Relaxed structures: Ag3Bi2SbS6

Hydrostatic pressure was applied to Ag3Bi2SbS6. The atoms and the lattice relaxed at each pressure.

Ag3Bi2SbS6 (P-3m1), unstable to distortion according to a learned potential, relaxed in RPBE+D3 (VASP):
{"group": "P-3m1", "cell": {"a": 4.012, "c": 19.102}, "sites": [["Ag", "1b", 0, 0, 0.5], ["Ag", "2d", "1/3", "2/3", 0.1628], ["Bi", "2d", "1/3", "2/3", 0.6684], ["S", "2c", 0, 0, 0.2456], ["S", "2d", "1/3", "2/3", 0.4175], ["S", "2d", "1/3", "2/3", 0.9193], ["Sb", "1a", 0, 0, 0]]}

Ag3Bi2SbS6 (P-3m1), unstable to distortion according to a learned potential, relaxed in LDA (CP2K):
{"group": "P-3m1", "cell": {"a": 3.947, "c": 18.253}, "sites": [["Ag", "1b", 0, 0, 0.5], ["Ag", "2d", "1/3", "2/3", 0.1625], ["Bi", "2d", "1/3", "2/3", 0.6685], ["S", "2c", 0, 0, 0.24], ["S", "2d", "1/3", "2/3", 0.4229], ["S", "2d", "1/3", "2/3", 0.914], ["Sb", "1a", 0, 0, 0]]}

Ag3Bi2SbS6 (P-3m1), at 1.5 GPa, relaxed in PBE (GPAW):
{"group": "P-3m1", "cell": {"a": 3.998, "c": 18.792}, "sites": [["Ag", "1b", 0, 0, 0.5], ["Ag", "2d", "1/3", "2/3", 0.1626], ["Bi", "2d", "1/3", "2/3", 0.6685], ["S", "2c", 0, 0, 0.2434], ["S", "2d", "1/3", "2/3", 0.4195], ["S", "2d", "1/3", "2/3", 0.9173], ["Sb", "1a", 0, 0, 0]]}

Ag3Bi2SbS6 (P-3m1), at 1.5 GPa, relaxed in RPBE+D3 (VASP):
{"group": "P-3m1", "cell": {"a": 3.987, "c": 18.872}, "sites": [["Ag", "1b", 0, 0, 0.5], ["Ag", "2d", "1/3", "2/3", 0.1627], ["Bi", "2d", "1/3", "2/3", 0.6685], ["S", "2c", 0, 0, 0.2446], ["S", "2d", "1/3", "2/3", 0.4183], ["S", "2d", "1/3", "2/3", 0.9187], ["Sb", "1a", 0, 0, 0]]}

Ag3Bi2SbS6 (P-3m1), at 1.5 GPa, relaxed in LDA (CP2K):
{"group": "P-3m1", "cell": {"a": 3.929, "c": 18.097}, "sites": [["Ag", "1b", 0, 0, 0.5], ["Ag", "2d", "1/3", "2/3", 0.1624], ["Bi", "2d", "1/3", "2/3", 0.6685], ["S", "2c", 0, 0, 0.2396], ["S", "2d", "1/3", "2/3", 0.4232], ["S", "2d", "1/3", "2/3", 0.9138], ["Sb", "1a", 0, 0, 0]]}

Ag3Bi2SbS6 (P-3m1), at 3 GPa, relaxed in PBE (GPAW):
{"group": "P-3m1", "cell": {"a": 3.979, "c": 18.588}, "sites": [["Ag", "1b", 0, 0, 0.5], ["Ag", "2d", "1/3", "2/3", 0.1625], ["Bi", "2d", "1/3", "2/3", 0.6685], ["S", "2c", 0, 0, 0.2427], ["S", "2d", "1/3", "2/3", 0.4201], ["S", "2d", "1/3", "2/3", 0.9168], ["Sb", "1a", 0, 0, 0]]}

Ag3Bi2SbS6 (P-3m1), at 3 GPa, relaxed in RPBE+D3 (VASP):
{"group": "P-3m1", "cell": {"a": 3.966, "c": 18.673}, "sites": [["Ag", "1b", 0, 0, 0.5], ["Ag", "2d", "1/3", "2/3", 0.1625], ["Bi", "2d", "1/3", "2/3", 0.6685], ["S", "2c", 0, 0, 0.2438], ["S", "2d", "1/3", "2/3", 0.419], ["S", "2d", "1/3", "2/3", 0.9181], ["Sb", "1a", 0, 0, 0]]}

Ag3Bi2SbS6 (P-3m1), at 3 GPa, relaxed in LDA (CP2K):
{"group": "P-3m1", "cell": {"a": 3.914, "c": 17.949}, "sites": [["Ag", "1b", 0, 0, 0.5], ["Ag", "2d", "1/3", "2/3", 0.1623], ["Bi", "2d", "1/3", "2/3", 0.6686], ["S", "2c", 0, 0, 0.2391], ["S", "2d", "1/3", "2/3", 0.4235], ["S", "2d", "1/3", "2/3", 0.9136], ["Sb", "1a", 0, 0, 0]]}

Ag3Bi2SbS6 (P-3m1), at 6 GPa, relaxed in PBE (GPAW):
{"group": "P-3m1", "cell": {"a": 3.947, "c": 18.227}, "sites": [["Ag", "1b", 0, 0, 0.5], ["Ag", "2d", "1/3", "2/3", 0.1623], ["Bi", "2d", "1/3", "2/3", 0.6686], ["S", "2c", 0, 0, 0.2416], ["S", "2d", "1/3", "2/3", 0.4211], ["S", "2d", "1/3", "2/3", 0.9162], ["Sb", "1a", 0, 0, 0]]}

Ag3Bi2SbS6 (P-3m1), at 6 GPa, relaxed in RPBE+D3 (VASP):
{"group": "P-3m1", "cell": {"a": 3.929, "c": 18.331}, "sites": [["Ag", "1b", 0, 0, 0.5], ["Ag", "2d", "1/3", "2/3", 0.1623], ["Bi", "2d", "1/3", "2/3", 0.6686], ["S", "2c", 0, 0, 0.2426], ["S", "2d", "1/3", "2/3", 0.42], ["S", "2d", "1/3", "2/3", 0.9173], ["Sb", "1a", 0, 0, 0]]}

Ag3Bi2SbS6 (P-3m1), at 6 GPa, relaxed in LDA (CP2K):
{"group": "P-3m1", "cell": {"a": 3.887, "c": 17.676}, "sites": [["Ag", "1b", 0, 0, 0.5], ["Ag", "2d", "1/3", "2/3", 0.1621], ["Bi", "2d", "1/3", "2/3", 0.6686], ["S", "2c", 0, 0, 0.2384], ["S", "2d", "1/3", "2/3", 0.424], ["S", "2d", "1/3", "2/3", 0.9133], ["Sb", "1a", 0, 0, 0]]}
